Relaxed structures: Ba2SeTe

Films of Ba2SeTe with (110) faces were cut to different thicknesses. Each has the bulk's composition, and bare surfaces. Indices refer to the conventional cell of the ordered crystal (P4/mmm). On the cubic axes of the simpler crystal in which Se and Te aren't told apart, (110) is of the type {100}. The in-plane lattice was held at the bulk's, and all atoms relaxed.

Ba2SeTe (P4/mmm), relaxed in HSE06:
{"group": "P4/mmm", "cell": {"a": 4.847, "c": 6.858}, "sites": [["Ba", "1a", 0, 0, 0], ["Ba", "1d", 0.5, 0.5, 0.5], ["Se", "1c", 0.5, 0.5, 0], ["Te", "1b", 0, 0, 0.5]]}

The (110) surface of Ba2SeTe (P4/mmm), 6.8 Å film, relaxed in HSE06:
8
Lattice="6.8579 0 0 0 6.8549 0 0 0 16.3799" pbc="T T F"
Te 3.429 3.427 6.358
Ba 3.429 0 6.541
Se 0 0 6.599
Ba 0 3.427 6.627
Ba 0 0 9.753
Se 0 3.427 9.781
Ba 3.429 3.427 9.839
Te 3.429 0 10.022

The (110) surface of Ba2SeTe (P4/mmm), 6.8 Å film, relaxed in PBEsol:
8
Lattice="6.7631 0 0 0 6.7597 0 0 0 16.3799" pbc="T T F"
Te 3.382 3.38 6.403
Se 0 0 6.621
Ba 3.382 0 6.55
Ba 0 3.38 6.64
Ba 0 0 9.74
Se 0 3.38 9.759
Ba 3.382 3.38 9.83
Te 3.382 0 9.977

The (110) surface of Ba2SeTe (P4/mmm), 6.8 Å film, relaxed in r2SCAN:
8
Lattice="6.8728 0 0 0 6.8704 0 0 0 16.3799" pbc="T T F"
Te 3.436 3.435 6.36
Ba 3.436 0 6.531
Se 0 0 6.599
Ba 0 3.435 6.62
Ba 0 0 9.76
Se 0 3.435 9.781
Ba 3.436 3.435 9.849
Te 3.436 0 10.02

The (110) surface of Ba2SeTe (P4/mmm), 10.1 Å film, relaxed in HSE06:
12
Lattice="6.8579 0 0 0 6.8549 0 0 0 19.7599" pbc="T T F"
Te 3.429 3.427 6.333
Ba 3.429 0 6.447
Se 0 0 6.6
Ba 0 3.427 6.657
Ba 0 0 9.88
Te 3.429 0 9.88
Se 0 3.427 9.88
Ba 3.429 3.427 9.88
Ba 0 3.427 13.103
Se 0 0 13.159
Ba 3.429 0 13.313
Te 3.429 3.427 13.427

The (110) surface of Ba2SeTe (P4/mmm), 10.1 Å film, relaxed in PBEsol:
12
Lattice="6.7631 0 0 0 6.7597 0 0 0 19.7599" pbc="T T F"
Te 3.382 3.38 6.393
Ba 3.382 0 6.49
Se 0 0 6.646
Ba 0 3.38 6.696
Ba 0 0 9.88
Te 3.382 0 9.88
Se 0 3.38 9.88
Ba 3.382 3.38 9.88
Se 0 0 13.114
Ba 0 3.38 13.064
Ba 3.382 0 13.27
Te 3.382 3.38 13.367

The (110) surface of Ba2SeTe (P4/mmm), 10.1 Å film, relaxed in r2SCAN:
12
Lattice="6.8728 0 0 0 6.8704 0 0 0 19.7599" pbc="T T F"
Te 3.436 3.435 6.328
Ba 3.436 0 6.435
Se 0 0 6.596
Ba 0 3.435 6.647
Ba 0 0 9.88
Te 3.436 0 9.88
Se 0 3.435 9.88
Ba 3.436 3.435 9.88
Ba 0 3.435 13.113
Se 0 0 13.164
Ba 3.436 0 13.324
Te 3.436 3.435 13.431

The (110) surface of Ba2SeTe (P4/mmm), 13.5 Å film, relaxed in HSE06:
16
Lattice="6.8579 0 0 0 6.8549 0 0 0 23.1398" pbc="T T F"
Te 3.429 3.427 6.269
Ba 3.429 0 6.422
Se 0 0 6.622
Ba 0 3.427 6.659
Ba 3.429 3.427 9.807
Ba 0 0 9.877
Te 3.429 0 9.854
Se 0 3.427 9.876
Se 0 0 13.264
Ba 3.429 0 13.333
Ba 0 3.427 13.263
Te 3.429 3.427 13.286
Ba 0 0 16.48
Se 0 3.427 16.518
Ba 3.429 3.427 16.718
Te 3.429 0 16.871

The (110) surface of Ba2SeTe (P4/mmm), 13.5 Å film, relaxed in PBEsol:
16
Lattice="6.7631 0 0 0 6.7597 0 0 0 23.1398" pbc="T T F"
Te 3.382 3.38 6.35
Ba 3.382 0 6.485
Se 0 0 6.693
Ba 0 3.38 6.722
Ba 3.382 3.38 9.835
Ba 0 0 9.906
Te 3.382 0 9.873
Se 0 3.38 9.901
Se 0 0 13.239
Ba 0 3.38 13.234
Ba 3.382 0 13.305
Te 3.382 3.38 13.267
Ba 0 0 16.418
Se 0 3.38 16.447
Ba 3.382 3.38 16.654
Te 3.382 0 16.789

The (110) surface of Ba2SeTe (P4/mmm), 13.5 Å film, relaxed in r2SCAN:
16
Lattice="6.8728 0 0 0 6.8704 0 0 0 23.1398" pbc="T T F"
Te 3.436 3.435 6.26
Ba 3.436 0 6.406
Se 0 0 6.614
Ba 0 3.435 6.645
Te 3.436 0 9.849
Ba 3.436 3.435 9.804
Ba 0 0 9.876
Se 0 3.435 9.873
Se 0 0 13.267
Ba 3.436 0 13.335
Ba 0 3.435 13.264
Te 3.436 3.435 13.291
Ba 0 0 16.494
Se 0 3.435 16.526
Ba 3.436 3.435 16.734
Te 3.436 0 16.88

The (110) surface of Ba2SeTe (P4/mmm), 16.9 Å film, relaxed in HSE06:
20
Lattice="6.8579 0 0 0 6.8549 0 0 0 26.5197" pbc="T T F"
Te 3.429 3.427 6.247
Ba 3.429 0 6.385
Se 0 0 6.61
Ba 0 3.427 6.659
Te 3.429 0 9.802
Ba 3.429 3.427 9.783
Ba 0 0 9.876
Se 0 3.427 9.886
Se 0 0 13.26
Ba 3.429 0 13.26
Ba 0 3.427 13.26
Te 3.429 3.427 13.26
Ba 0 0 16.644
Se 0 3.427 16.633
Te 3.429 0 16.718
Ba 3.429 3.427 16.736
Se 0 0 19.91
Ba 0 3.427 19.861
Ba 3.429 0 20.135
Te 3.429 3.427 20.273

The (110) surface of Ba2SeTe (P4/mmm), 16.9 Å film, relaxed in PBEsol:
20
Lattice="6.7631 0 0 0 6.7597 0 0 0 26.5197" pbc="T T F"
Te 3.382 3.38 6.349
Ba 3.382 0 6.471
Se 0 0 6.706
Ba 0 3.38 6.747
Te 3.382 0 9.845
Ba 3.382 3.38 9.833
Ba 0 0 9.928
Se 0 3.38 9.938
Se 0 0 13.26
Ba 3.382 0 13.26
Ba 0 3.38 13.26
Te 3.382 3.38 13.26
Ba 0 0 16.591
Se 0 3.38 16.582
Te 3.382 0 16.675
Ba 3.382 3.38 16.687
Se 0 0 19.814
Ba 0 3.38 19.772
Ba 3.382 0 20.049
Te 3.382 3.38 20.17

The (110) surface of Ba2SeTe (P4/mmm), 16.9 Å film, relaxed in r2SCAN:
20
Lattice="6.8728 0 0 0 6.8704 0 0 0 26.5197" pbc="T T F"
Te 3.436 3.435 6.233
Ba 3.436 0 6.364
Se 0 0 6.598
Ba 0 3.435 6.641
Te 3.436 0 9.793
Ba 3.436 3.435 9.776
Ba 0 0 9.87
Se 0 3.435 9.879
Se 0 0 13.26
Ba 3.436 0 13.26
Ba 0 3.435 13.26
Te 3.436 3.435 13.26
Ba 0 0 16.649
Se 0 3.435 16.64
Te 3.436 0 16.726
Ba 3.436 3.435 16.744
Se 0 0 19.922
Ba 0 3.435 19.879
Ba 3.436 0 20.155
Te 3.436 3.435 20.287
